Tetragonal Mg4Sc3Ag from first principles

The starting structure is a calculated one from the Alexandria database (agm005988661).

Method
r2SCAN: meta-GGA DFT (our DFT code), gave the structure
HSE06: hybrid DFT (our DFT code), at the r2SCAN geometry
PBEsol: plane-wave DFT (our DFT code), relaxed for itself
SevenNet-l3i5: machine-learned potential, relaxed for itself

Computing times, on virtual CPUs of a shared AMD EPYC server
Method | k-points | One run
r2SCAN (our DFT code) | 10×10×3 | 54 s on 1 CPU
r2SCAN (VASP) | 10×10×3 | not given
PBEsol (our DFT code) | 10×10×3 | 36 s on 1 CPU
r2SCAN+SOC (our DFT code) | 10×10×3 | 49 s on 2 CPUs
HSE06 (our DFT code) | 10×10×3 | 31 s on 8 CPUs
HISS (our DFT code) | 10×10×3 | 32 s on 8 CPUs
SevenNet-l3i5 | n/a | under 1 s on 1 CPU
One run is the wall time to compute the 8-atom cell from scratch, at fixed geometry with those k-points, plus any analysis of its bands, orbitals and charges, which differs between methods.

HSE06 tends to make a metal's bands too wide and its moments too large, so a GGA is often nearer to measurement. The density of states is a broadened average over interpolated bands, and can be 20% or more from the value at the Fermi level itself.

Properties
Property | r2SCAN | HSE06 | PBEsol | SevenNet-l3i5
Formation energy (eV/atom) | −0.079 | n/a | −0.075 | −0.108
Volume per atom (Å³) | 21.93 | n/a | 21.34 | 21.94
Bulk modulus (GPa) | n/a | n/a | 55 | 52
Density of states at E_F (states/eV per atom) | 0.85 | 0.65 | 0.93 | n/a
Shear modulus (GPa) | n/a | n/a | 27 | 16
Debye temperature from elasticity (K) | n/a | n/a | 345 | 271
Highest phonon at Γ (cm⁻¹) | n/a | n/a | 269 | 234

It has no band gap in r2SCAN, and the states at the Fermi level are mainly Sc d. It has none in HSE06 or HISS either.

Stability
At 0 K, PBEsol finds no imaginary vibration at the zone centre, though SevenNet-l3i5 finds it unstable, with imaginary vibration in a supercell of 32 atoms (down to 31i cm⁻¹).

Structure
The crystal is tetragonal (P4/mmm). Its primitive cell in POSCAR format:
Mg4Sc3Ag
1.0
3.4963 0 0
0 3.4963 0
0 0 14.3516
Mg Sc Ag
4 3 1
Direct
0.5 0.5 0.1279
0.5 0.5 0.8721
0.5 0.5 0.3937
0.5 0.5 0.6063
0 0 0
0 0 0.2555
0 0 0.7445
0 0 0.5